MoNb6N7 (R-3m)

This crystal was derived from ZrNb6N7 (R-3m; itself made from NbN by substitution) by replacing Zr by Ti, then replacing Ti by Mo.

How was it computed?
PBEsol: plane-wave DFT (VASP), gave the structure
PET-OMat-S: machine-learned potential, relaxed for itself
LAK: meta-GGA DFT (VASP), relaxed for itself

Computing times, on virtual CPUs of a shared server
Method | k-points | One run
PBEsol (VASP) | 11×11×11 | 3.4 min on 6 CPUs
LAK (VASP) | 11×11×11 | 8.5 min on 16 CPUs
PET-OMat-S | n/a | under 1 s on 1 CPU
One run is the wall time to compute the 14-atom cell from scratch, at fixed geometry with those k-points, plus any analysis of its bands, orbitals and charges, which differs between methods.

A machine-learned potential finds that this structure, once disturbed, distorts and gains at least 89 meV per atom. The density of states is a broadened average over interpolated bands, and can be 20% or more from the value at the Fermi level itself.

What does the calculation predict?
Method | Formation energy (eV/atom) | Volume per atom (Å³) | Bulk modulus (GPa) | Density of states within 0.4 eV of E_F (states/eV per atom)
PBEsol | −1.073 | 10.40 | n/a | 0.51
PET-OMat-S | −0.786 | 10.93 | 266 | n/a
LAK | n/a | 11.24 | n/a | 0.57

It has no band gap in PBEsol, and the states at the Fermi level are mainly Nb d.

What is known of its stability?
At 0 K, PET-OMat-S finds it unstable, with imaginary vibration at the zone centre (down to 124i cm⁻¹).

Where are the atoms?
Trigonal, R-3m (No. 166, hexagonal axes), with a = 3.095 Å, c = 52.663 Å
N 6c (0, 0, 0.1435), 6c (0, 0, 0.4295), 6c (0, 0, 0.2852), 3a (0, 0, 0)
Mo 3b (0, 0, 1/2)
Nb 6c (0, 0, 0.2137), 6c (0, 0, 0.0723), 6c (0, 0, 0.3574)